Relaxed structures: TiNb2Al9

In TiNb2Al9, one Al atom in 27 (site 4 of 4) was replaced by Zn or Ge. All runs used one cell of 36 atoms, in which the atoms and the lattice relaxed.

TiNb2Al9 (Fmmm), relaxed in r2SCAN+rVV10:
{"group": "Fmmm", "cell": {"a": 5.411, "b": 8.568, "c": 16.221}, "sites": [["Al", "4a", 0, 0, 0], ["Al", "8f", 0.25, 0.25, 0.25], ["Al", "8i", 0, 0, 0.3348], ["Al", "16j", 0.25, 0.25, 0.0831], ["Nb", "8i", 0, 0, 0.1672], ["Ti", "4b", 0, 0, 0.5]]}

TiNb2Al9 (Fmmm), relaxed in HSE06:
{"group": "Fmmm", "cell": {"a": 5.411, "b": 8.597, "c": 16.217}, "sites": [["Al", "4a", 0, 0, 0], ["Al", "8f", 0.25, 0.25, 0.25], ["Al", "8i", 0, 0, 0.3348], ["Al", "16j", 0.25, 0.25, 0.0831], ["Nb", "8i", 0, 0, 0.1672], ["Ti", "4b", 0, 0, 0.5]]}

TiNb2Al9 (Fmmm), relaxed in HISS:
{"group": "Fmmm", "cell": {"a": 5.395, "b": 8.573, "c": 16.169}, "sites": [["Al", "4a", 0, 0, 0], ["Al", "8f", 0.25, 0.25, 0.25], ["Al", "8i", 0, 0, 0.3349], ["Al", "16j", 0.25, 0.25, 0.0832], ["Nb", "8i", 0, 0, 0.1672], ["Ti", "4b", 0, 0, 0.5]]}

Zn substituting for Al (site 4 of 4) in TiNb2Al9 (Fmmm), 1 in 27, relaxed in r2SCAN:
{"group": "F222", "cell": {"a": 8.605, "b": 16.216, "c": 16.221}, "sites": [["Al", "4a", 0, 0, 0], ["Al", "4c", 0.25, 0.25, 0.25], ["Al", "8f", 0, 0.1655, 0.5], ["Al", "8g", 0, 0, 0.3333], ["Al", "8h", 0.25, 0.25, 0.0828], ["Al", "8h", 0.25, 0.25, 0.5855], ["Al", "8i", 0.25, 0.0826, 0.25], ["Al", "8i", 0.25, 0.0853, 0.75], ["Al", "16k", 0.0035, 0.1663, 0.8325], ["Al", "16k", 0.2489, 0.0833, 0.0835], ["Al", "16k", 0.25, 0.0832, 0.5833], ["Nb", "8f", 0, 0.167, 0], ["Nb", "16k", 0.0021, 0.166, 0.3342], ["Ti", "4b", 0, 0, 0.5], ["Ti", "8g", 0, 0, 0.1667], ["Zn", "4d", 0.25, 0.25, 0.75]]}

Zn substituting for Al (site 4 of 4) in TiNb2Al9 (Fmmm), 1 in 27, relaxed in PBEsol:
{"group": "F222", "cell": {"a": 8.592, "b": 16.173, "c": 16.179}, "sites": [["Al", "4b", 0, 0, 0.5], ["Al", "4d", 0.25, 0.25, 0.75], ["Al", "8f", 0, 0.1654, 0], ["Al", "8g", 0, 0, 0.1667], ["Al", "8h", 0.25, 0.25, 0.0857], ["Al", "8h", 0.25, 0.25, 0.5828], ["Al", "8i", 0.25, 0.0826, 0.75], ["Al", "8i", 0.25, 0.0855, 0.25], ["Al", "16k", 0.0036, 0.1663, 0.3325], ["Al", "16k", 0.2488, 0.0833, 0.5835], ["Al", "16k", 0.2499, 0.0831, 0.0833], ["Nb", "8f", 0, 0.167, 0.5], ["Nb", "16k", 0.0021, 0.1661, 0.8342], ["Ti", "4a", 0, 0, 0], ["Ti", "8g", 0, 0, 0.3333], ["Zn", "4c", 0.25, 0.25, 0.25]]}

Zn substituting for Al (site 4 of 4) in TiNb2Al9 (Fmmm), 1 in 27, relaxed in r2SCAN+rVV10:
{"group": "F222", "cell": {"a": 8.591, "b": 16.192, "c": 16.195}, "sites": [["Al", "4b", 0, 0, 0.5], ["Al", "4d", 0.25, 0.25, 0.75], ["Al", "8f", 0, 0.1655, 0], ["Al", "8g", 0, 0, 0.1667], ["Al", "8h", 0.25, 0.25, 0.0855], ["Al", "8h", 0.25, 0.25, 0.5828], ["Al", "8i", 0.25, 0.0826, 0.75], ["Al", "8i", 0.25, 0.0853, 0.25], ["Al", "16k", 0.0035, 0.1663, 0.3325], ["Al", "16k", 0.2489, 0.0833, 0.5835], ["Al", "16k", 0.25, 0.0832, 0.0833], ["Nb", "8f", 0, 0.167, 0.5], ["Nb", "16k", 0.0021, 0.166, 0.8341], ["Ti", "4a", 0, 0, 0], ["Ti", "8g", 0, 0, 0.3333], ["Zn", "4c", 0.25, 0.25, 0.25]]}

Zn substituting for Al (site 4 of 4) in TiNb2Al9 (Fmmm), 1 in 27, relaxed in HSE06:
{"group": "F222", "cell": {"a": 8.623, "b": 16.195, "c": 16.2}, "sites": [["Al", "4b", 0, 0, 0.5], ["Al", "4d", 0.25, 0.25, 0.75], ["Al", "8f", 0, 0.1654, 0], ["Al", "8g", 0, 0, 0.1667], ["Al", "8h", 0.25, 0.25, 0.0852], ["Al", "8h", 0.25, 0.25, 0.5829], ["Al", "8i", 0.25, 0.0828, 0.75], ["Al", "8i", 0.25, 0.0851, 0.25], ["Al", "16k", 0.0034, 0.1664, 0.3325], ["Al", "16k", 0.2488, 0.0834, 0.5835], ["Al", "16k", 0.2499, "1/12", 0.4166], ["Nb", "8f", 0, 0.167, 0.5], ["Nb", "16k", 0.0024, 0.1659, 0.8343], ["Ti", "4a", 0, 0, 0], ["Ti", "8g", 0, 0, 0.3333], ["Zn", "4c", 0.25, 0.25, 0.25]]}

Zn substituting for Al (site 4 of 4) in TiNb2Al9 (Fmmm), 1 in 27, relaxed in HISS:
{"group": "F222", "cell": {"a": 8.598, "b": 16.147, "c": 16.15}, "sites": [["Al", "4b", 0, 0, 0.5], ["Al", "4d", 0.25, 0.25, 0.75], ["Al", "8f", 0, 0.1652, 0], ["Al", "8g", 0, 0, 0.1667], ["Al", "8h", 0.25, 0.25, 0.0852], ["Al", "8h", 0.25, 0.25, 0.5829], ["Al", "8i", 0.25, 0.0829, 0.75], ["Al", "8i", 0.25, 0.0852, 0.25], ["Al", "16k", 0.0034, 0.1662, 0.3325], ["Al", "16k", 0.2487, 0.0835, 0.5835], ["Al", "16k", 0.2499, 0.0834, 0.4166], ["Nb", "8f", 0, 0.167, 0.5], ["Nb", "16k", 0.0023, 0.166, 0.8342], ["Ti", "4a", 0, 0, 0], ["Ti", "8g", 0, 0, 0.3332], ["Zn", "4c", 0.25, 0.25, 0.25]]}

Ge substituting for Al (site 4 of 4) in TiNb2Al9 (Fmmm), 1 in 27, relaxed in r2SCAN:
{"group": "F222", "cell": {"a": 8.56, "b": 16.25, "c": 16.253}, "sites": [["Al", "4b", 0, 0, 0.5], ["Al", "4d", 0.25, 0.25, 0.75], ["Al", "8f", 0, 0.165, 0], ["Al", "8g", 0, 0, 0.1666], ["Al", "8h", 0.25, 0.25, 0.0829], ["Al", "8h", 0.25, 0.25, 0.5831], ["Al", "8i", 0.25, 0.0826, 0.75], ["Al", "8i", 0.25, 0.0827, 0.25], ["Al", "16k", 0.0069, 0.1639, 0.6657], ["Al", "16k", 0.2491, 0.0826, 0.9169], ["Al", "16k", 0.2499, 0.083, 0.0834], ["Ge", "4c", 0.25, 0.25, 0.25], ["Nb", "8f", 0, 0.1677, 0.5], ["Nb", "16k", 0.002, 0.1684, 0.1677], ["Ti", "4a", 0, 0, 0], ["Ti", "8g", 0, 0, 0.333]]}

Ge substituting for Al (site 4 of 4) in TiNb2Al9 (Fmmm), 1 in 27, relaxed in PBEsol:
{"group": "F222", "cell": {"a": 8.547, "b": 16.209, "c": 16.212}, "sites": [["Al", "4b", 0, 0, 0.5], ["Al", "4d", 0.25, 0.25, 0.75], ["Al", "8f", 0, 0.1649, 0], ["Al", "8g", 0, 0, 0.1666], ["Al", "8h", 0.25, 0.25, 0.0829], ["Al", "8h", 0.25, 0.25, 0.5832], ["Al", "8i", 0.25, 0.0827, 0.25], ["Al", "8i", 0.25, 0.0827, 0.75], ["Al", "16k", 0.0057, 0.1639, 0.6657], ["Al", "16k", 0.2492, 0.0827, 0.9169], ["Al", "16k", 0.2498, 0.0829, 0.0834], ["Ge", "4c", 0.25, 0.25, 0.25], ["Nb", "8f", 0, 0.1677, 0.5], ["Nb", "16k", 0.0021, 0.1684, 0.1677], ["Ti", "4a", 0, 0, 0], ["Ti", "8g", 0, 0, 0.333]]}

Ge substituting for Al (site 4 of 4) in TiNb2Al9 (Fmmm), 1 in 27, relaxed in r2SCAN+rVV10:
{"group": "F222", "cell": {"a": 8.546, "b": 16.225, "c": 16.23}, "sites": [["Al", "4b", 0, 0, 0.5], ["Al", "4d", 0.25, 0.25, 0.75], ["Al", "8f", 0, 0.165, 0], ["Al", "8g", 0, 0, 0.1666], ["Al", "8h", 0.25, 0.25, 0.0829], ["Al", "8h", 0.25, 0.25, 0.5832], ["Al", "8i", 0.25, 0.0826, 0.75], ["Al", "8i", 0.25, 0.0827, 0.25], ["Al", "16k", 0.0067, 0.1639, 0.6657], ["Al", "16k", 0.2491, 0.0826, 0.9169], ["Al", "16k", 0.2499, 0.0829, 0.0834], ["Ge", "4c", 0.25, 0.25, 0.25], ["Nb", "8f", 0, 0.1677, 0.5], ["Nb", "16k", 0.002, 0.1684, 0.1677], ["Ti", "4a", 0, 0, 0], ["Ti", "8g", 0, 0, 0.333]]}

Ge substituting for Al (site 4 of 4) in TiNb2Al9 (Fmmm), 1 in 27, relaxed in HSE06:
{"group": "F222", "cell": {"a": 8.571, "b": 16.223, "c": 16.229}, "sites": [["Al", "4a", 0, 0, 0], ["Al", "4c", 0.25, 0.25, 0.25], ["Al", "8f", 0, 0.1649, 0.5], ["Al", "8g", 0, 0, 0.3334], ["Al", "8h", 0.25, 0.25, 0.0833], ["Al", "8h", 0.25, 0.25, 0.5828], ["Al", "8i", 0.25, 0.0827, 0.75], ["Al", "8i", 0.25, 0.0828, 0.25], ["Al", "16k", 0.0057, 0.1639, 0.1657], ["Al", "16k", 0.2493, 0.0827, 0.4169], ["Al", "16k", 0.2499, 0.083, 0.5834], ["Ge", "4d", 0.25, 0.25, 0.75], ["Nb", "8f", 0, 0.1677, 0], ["Nb", "16k", 0.0021, 0.1685, 0.6677], ["Ti", "4b", 0, 0, 0.5], ["Ti", "8g", 0, 0, 0.167]]}

Ge substituting for Al (site 4 of 4) in TiNb2Al9 (Fmmm), 1 in 27, relaxed in HISS:
{"group": "F222", "cell": {"a": 8.547, "b": 16.172, "c": 16.178}, "sites": [["Al", "4b", 0, 0, 0.5], ["Al", "4d", 0.25, 0.25, 0.75], ["Al", "8f", 0, 0.1648, 0], ["Al", "8g", 0, 0, 0.1666], ["Al", "8h", 0.25, 0.25, 0.0829], ["Al", "8h", 0.25, 0.25, 0.5832], ["Al", "8i", 0.25, 0.0828, 0.25], ["Al", "8i", 0.25, 0.0828, 0.75], ["Al", "16k", 0.0057, 0.1637, 0.6657], ["Al", "16k", 0.2493, 0.0827, 0.9169], ["Al", "16k", 0.2499, 0.083, 0.0833], ["Ge", "4c", 0.25, 0.25, 0.25], ["Nb", "8f", 0, 0.1677, 0.5], ["Nb", "16k", 0.0022, 0.1685, 0.1677], ["Ti", "4a", 0, 0, 0], ["Ti", "8g", 0, 0, 0.333]]}
